Relaxed structures: Ga12Al2CN13

A second C atom was put on N sites at different distances from the first, in C-doped Ga6AlN7. All runs used one cell of 28 atoms, in which the atoms and the lattice relaxed.

Ga12Al2CN13 (C2), spin-polarized, relaxed in r2SCAN:
{"group": "C2", "cell": {"a": 4.472, "b": 31.705, "c": 4.475, "beta": 90.0}, "sites": [["Al", "4c", 0.2499, 0.7493, 0.2499], ["C", "2b", 0, 0.428, 0.5], ["Ga", "4c", 0.2489, 0.3904, 0.7493], ["Ga", "4c", 0.249, 0.4655, 0.2507], ["Ga", "4c", 0.2495, 0.5374, 0.7493], ["Ga", "4c", 0.2495, 0.3184, 0.2506], ["Ga", "4c", 0.2499, 0.1088, 0.7502], ["Ga", "4c", 0.25, 0.1802, 0.2501], ["N", "2a", 0, 0.0731, 0], ["N", "2a", 0, 0.2162, 0], ["N", "2a", 0, 0.3541, 0], ["N", "2a", 0, 0.5019, 0], ["N", "2a", 0, 0.6445, 0], ["N", "2a", 0, 0.7824, 0], ["N", "2a", 0, 0.928, 0], ["N", "2b", 0, 0.0018, 0.5], ["N", "2b", 0, 0.1445, 0.5], ["N", "2b", 0, 0.2822, 0.5], ["N", "2b", 0, 0.5733, 0.5], ["N", "2b", 0, 0.7162, 0.5], ["N", "2b", 0, 0.8541, 0.5]]}

Ga12Al2CN13 (C2), spin-polarized, relaxed in PBEsol:
{"group": "C2", "cell": {"a": 4.473, "b": 31.733, "c": 4.471, "beta": 90.02}, "sites": [["Al", "4c", 0.2499, 0.2493, 0.7499], ["C", "2a", 0, 0.928, 0], ["Ga", "4c", 0.2489, 0.8905, 0.2489], ["Ga", "4c", 0.2489, 0.9654, 0.7511], ["Ga", "4c", 0.2494, 0.8185, 0.7506], ["Ga", "4c", 0.2494, 0.0374, 0.2494], ["Ga", "4c", 0.2499, 0.6088, 0.2502], ["Ga", "4c", 0.25, 0.1801, 0.2499], ["N", "2a", 0, 0.0732, 0], ["N", "2a", 0, 0.2161, 0], ["N", "2a", 0, 0.3542, 0], ["N", "2a", 0, 0.5018, 0], ["N", "2a", 0, 0.6444, 0], ["N", "2a", 0, 0.7823, 0], ["N", "2b", 0, 0.0018, 0.5], ["N", "2b", 0, 0.1444, 0.5], ["N", "2b", 0, 0.2826, 0.5], ["N", "2b", 0, 0.428, 0.5], ["N", "2b", 0, 0.573, 0.5], ["N", "2b", 0, 0.7161, 0.5], ["N", "2b", 0, 0.8542, 0.5]]}

Ga12Al2CN13 (C2), spin-polarized, relaxed in r2SCAN+D3(BJ)-ATM:
{"group": "C2", "cell": {"a": 4.463, "b": 31.642, "c": 4.466, "beta": 90.0}, "sites": [["Al", "4c", 0.2499, 0.7507, 0.2501], ["C", "2a", 0, 0.072, 0], ["Ga", "4c", 0.249, 0.1096, 0.7507], ["Ga", "4c", 0.249, 0.0345, 0.2493], ["Ga", "4c", 0.2495, 0.1816, 0.2493], ["Ga", "4c", 0.2495, 0.9626, 0.7507], ["Ga", "4c", 0.2499, 0.3912, 0.7498], ["Ga", "4c", 0.25, 0.3198, 0.2499], ["N", "2a", 0, 0.2178, 0], ["N", "2a", 0, 0.3555, 0], ["N", "2a", 0, 0.4982, 0], ["N", "2a", 0, 0.6459, 0], ["N", "2a", 0, 0.7838, 0], ["N", "2a", 0, 0.9267, 0], ["N", "2b", 0, 0.1459, 0.5], ["N", "2b", 0, 0.2838, 0.5], ["N", "2b", 0, 0.4269, 0.5], ["N", "2b", 0, 0.572, 0.5], ["N", "2b", 0, 0.7176, 0.5], ["N", "2b", 0, 0.8555, 0.5], ["N", "2b", 0, 0.9982, 0.5]]}

Ga6AlCN6 (C2), close pair, relaxed in r2SCAN:
{"group": "C2", "cell": {"a": 4.455, "b": 32.122, "c": 3.151, "beta": 134.92}, "sites": [["Al", "2a", 0, 0.5014, 0], ["C", "2b", 0, 0.3219, 0.5], ["Ga", "2a", 0, 0.0698, 0], ["Ga", "2a", 0, 0.2113, 0], ["Ga", "2a", 0, 0.3616, 0], ["Ga", "2a", 0, 0.6406, 0], ["Ga", "2a", 0, 0.7826, 0], ["Ga", "2a", 0, 0.9329, 0], ["N", "2b", 0, 0.0342, 0.5], ["N", "2b", 0, 0.1758, 0.5], ["N", "2b", 0, 0.4687, 0.5], ["N", "2b", 0, 0.6052, 0.5], ["N", "2b", 0, 0.7465, 0.5], ["N", "2b", 0, 0.8976, 0.5]]}

Ga6AlCN6 (C2), close pair, relaxed in PBEsol:
{"group": "C2", "cell": {"a": 4.454, "b": 32.12, "c": 3.152, "beta": 134.94}, "sites": [["Al", "2a", 0, 0.5013, 0], ["C", "2b", 0, 0.3219, 0.5], ["Ga", "2a", 0, 0.0699, 0], ["Ga", "2a", 0, 0.2114, 0], ["Ga", "2a", 0, 0.3613, 0], ["Ga", "2a", 0, 0.6407, 0], ["Ga", "2a", 0, 0.7827, 0], ["Ga", "2a", 0, 0.9327, 0], ["N", "2b", 0, 0.0342, 0.5], ["N", "2b", 0, 0.1759, 0.5], ["N", "2b", 0, 0.4685, 0.5], ["N", "2b", 0, 0.6053, 0.5], ["N", "2b", 0, 0.7466, 0.5], ["N", "2b", 0, 0.8974, 0.5]]}

Ga6AlCN6 (C2), close pair, relaxed in r2SCAN+D3(BJ)-ATM:
{"group": "C2", "cell": {"a": 4.444, "b": 32.06, "c": 3.144, "beta": 134.92}, "sites": [["Al", "2a", 0, 0.5014, 0], ["C", "2b", 0, 0.3219, 0.5], ["Ga", "2a", 0, 0.0698, 0], ["Ga", "2a", 0, 0.2113, 0], ["Ga", "2a", 0, 0.3616, 0], ["Ga", "2a", 0, 0.6406, 0], ["Ga", "2a", 0, 0.7826, 0], ["Ga", "2a", 0, 0.9329, 0], ["N", "2b", 0, 0.0341, 0.5], ["N", "2b", 0, 0.1758, 0.5], ["N", "2b", 0, 0.4687, 0.5], ["N", "2b", 0, 0.6052, 0.5], ["N", "2b", 0, 0.7465, 0.5], ["N", "2b", 0, 0.8975, 0.5]]}

Ga6AlCN6 (C2), middle pair, spin-polarized, relaxed in r2SCAN:
{"group": "C2", "cell": {"a": 4.474, "b": 32.013, "c": 4.468, "beta": 90.01}, "sites": [["Al", "4c", 0.25, 0.25, 0.7502], ["C", "2b", 0, 0.427, 0.5], ["C", "2b", 0, 0.5731, 0.5], ["Ga", "4c", 0.2489, 0.5359, 0.7487], ["Ga", "4c", 0.2489, 0.4641, 0.2513], ["Ga", "4c", 0.2494, 0.6815, 0.7493], ["Ga", "4c", 0.2494, 0.3185, 0.2507], ["Ga", "4c", 0.2496, 0.3898, 0.7495], ["Ga", "4c", 0.2496, 0.6102, 0.2505], ["N", "2a", 0, 0.0729, 0], ["N", "2a", 0, 0.2171, 0], ["N", "2a", 0, 0.3539, 0], ["N", "2a", 0, 0.5, 0], ["N", "2a", 0, 0.6461, 0], ["N", "2a", 0, 0.7829, 0], ["N", "2a", 0, 0.9271, 0], ["N", "2b", 0, 0, 0.5], ["N", "2b", 0, 0.1461, 0.5], ["N", "2b", 0, 0.2826, 0.5], ["N", "2b", 0, 0.7174, 0.5], ["N", "2b", 0, 0.8539, 0.5]]}

Ga6AlCN6 (C2), middle pair, spin-polarized, relaxed in PBEsol (doubtful):
{"group": "C2", "cell": {"a": 4.473, "b": 31.919, "c": 4.48, "beta": 90.01}, "sites": [["Al", "4c", 0.25, 0.25, 0.7497], ["C", "2a", 0, 0.0729, 0], ["C", "2a", 0, 0.9272, 0], ["Ga", "4c", 0.2485, 0.036, 0.2489], ["Ga", "4c", 0.2485, 0.964, 0.7511], ["Ga", "4c", 0.2493, 0.1097, 0.7502], ["Ga", "4c", 0.2493, 0.8903, 0.2498], ["Ga", "4c", 0.2494, 0.8187, 0.7508], ["Ga", "4c", 0.2494, 0.1813, 0.2492], ["N", "2a", 0, 0.2172, 0], ["N", "2a", 0, 0.3542, 0], ["N", "2a", 0, 0.5, 0], ["N", "2a", 0, 0.6458, 0], ["N", "2a", 0, 0.7828, 0], ["N", "2b", 0, 0, 0.5], ["N", "2b", 0, 0.1459, 0.5], ["N", "2b", 0, 0.2831, 0.5], ["N", "2b", 0, 0.4274, 0.5], ["N", "2b", 0, 0.5726, 0.5], ["N", "2b", 0, 0.717, 0.5], ["N", "2b", 0, 0.8541, 0.5]]}

Ga6AlCN6 (started in C2), middle pair, spin-polarized, relaxed in r2SCAN+D3(BJ)-ATM:
{"group": "C222", "cell": {"a": 4.464, "b": 31.953, "c": 4.458}, "sites": [["Al", "4k", 0.25, 0.25, 0.7498], ["C", "4g", 0, 0.0731, 0], ["Ga", "8l", 0.249, 0.0359, 0.2487], ["Ga", "8l", 0.2494, 0.1815, 0.2493], ["Ga", "8l", 0.2497, 0.1102, 0.7505], ["N", "2b", 0, 0.5, 0], ["N", "2d", 0, 0, 0.5], ["N", "4g", 0, 0.2174, 0], ["N", "4g", 0, 0.3539, 0], ["N", "4h", 0, 0.1461, 0.5], ["N", "4h", 0, 0.2829, 0.5], ["N", "4h", 0, 0.4271, 0.5]]}

Ga6AlCN6 (C2221), far pair, spin-polarized, relaxed in r2SCAN:
{"group": "C222_1", "cell": {"a": 4.468, "b": 32.007, "c": 4.474}, "sites": [["Al", "4a", 0.2498, 0.5, 0.5], ["C", "4b", 0, 0.1771, 0.75], ["Ga", "8c", 0.249, 0.1399, 0.9992], ["Ga", "8c", 0.2494, 0.0685, 0.5005], ["Ga", "8c", 0.2497, 0.2141, 0.5], ["N", "4b", 0, 0.0327, 0.75], ["N", "4b", 0, 0.1039, 0.25], ["N", "4b", 0, 0.25, 0.25], ["N", "4b", 0, 0.3231, 0.75], ["N", "4b", 0, 0.3961, 0.25], ["N", "4b", 0, 0.4672, 0.75]]}

Ga6AlCN6 (C2221), far pair, spin-polarized, relaxed in PBEsol:
{"group": "C222_1", "cell": {"a": 4.471, "b": 31.957, "c": 4.476}, "sites": [["Al", "4a", 0.2498, 0.5, 0.5], ["C", "4b", 0, 0.1773, 0.75], ["Ga", "8c", 0.249, 0.1402, 0.9992], ["Ga", "8c", 0.2494, 0.0687, 0.5005], ["Ga", "8c", 0.2497, 0.214, 0.5], ["N", "4b", 0, 0.0328, 0.75], ["N", "4b", 0, 0.1041, 0.25], ["N", "4b", 0, 0.25, 0.25], ["N", "4b", 0, 0.323, 0.75], ["N", "4b", 0, 0.3959, 0.25], ["N", "4b", 0, 0.467, 0.75]]}

Ga6AlCN6 (C2221), far pair, spin-polarized, relaxed in r2SCAN+D3(BJ)-ATM:
{"group": "C222_1", "cell": {"a": 4.458, "b": 31.942, "c": 4.463}, "sites": [["Al", "4a", 0.2498, 0.5, 0.5], ["C", "4b", 0, 0.1771, 0.75], ["Ga", "8c", 0.249, 0.1399, 0.9992], ["Ga", "8c", 0.2494, 0.0685, 0.5005], ["Ga", "8c", 0.2497, 0.214, 0.5], ["N", "4b", 0, 0.0326, 0.75], ["N", "4b", 0, 0.1039, 0.25], ["N", "4b", 0, 0.25, 0.25], ["N", "4b", 0, 0.3231, 0.75], ["N", "4b", 0, 0.3961, 0.25], ["N", "4b", 0, 0.4672, 0.75]]}
